Relaxed structures: CoPt2RuSi4

In CoPt2RuSi4 at 6 GPa, every Pt atom was replaced by Ni or Ir. Each began in the structure of CoPt2RuSi4, and the atoms and the lattice relaxed at 6 GPa within its symmetry.

CoNi2RuSi4 (Pm), at 6 GPa, spin-polarized, relaxed in r2SCAN (VASP):
{"group": "Pm", "cell": {"a": 5.361, "b": 2.957, "c": 5.996, "beta": 90.14}, "sites": [["Co", "1b", 0.9969, 0.5, 0.8012], ["Ni", "1a", 0.5045, 0, 0.3095], ["Ni", "1b", 0.4923, 0.5, 0.6944], ["Ru", "1a", 0.004, 0, 0.1921], ["Si", "1a", 0.1812, 0, 0.566], ["Si", "1a", 0.6873, 0, 0.928], ["Si", "1b", 0.3196, 0.5, 0.0569], ["Si", "1b", 0.8142, 0.5, 0.4518]]}

CoIr2RuSi4 (Pm), at 6 GPa, spin-polarized, relaxed in r2SCAN (VASP):
{"group": "Pm", "cell": {"a": 5.552, "b": 2.953, "c": 6.297, "beta": 90.63}, "sites": [["Co", "1b", 0.9959, 0.5, 0.2055], ["Ir", "1a", 0.5041, 0, 0.7013], ["Ir", "1b", 0.4955, 0.5, 0.2936], ["Ru", "1a", 0.0049, 0, 0.8049], ["Si", "1a", 0.1725, 0, 0.4398], ["Si", "1a", 0.6977, 0, 0.0554], ["Si", "1b", 0.3062, 0.5, 0.9497], ["Si", "1b", 0.8233, 0.5, 0.5498]]}

CoIr2RuSi4 (Pm), at 6 GPa, spin-polarized, relaxed in PBEsol (VASP):
{"group": "Pm", "cell": {"a": 5.551, "b": 2.931, "c": 6.274, "beta": 90.69}, "sites": [["Co", "1b", 0.9948, 0.5, 0.2043], ["Ir", "1a", 0.5048, 0, 0.7013], ["Ir", "1b", 0.4941, 0.5, 0.2957], ["Ru", "1a", 0.0059, 0, 0.8035], ["Si", "1a", 0.1719, 0, 0.4391], ["Si", "1a", 0.7008, 0, 0.0559], ["Si", "1b", 0.3046, 0.5, 0.9515], ["Si", "1b", 0.823, 0.5, 0.5486]]}
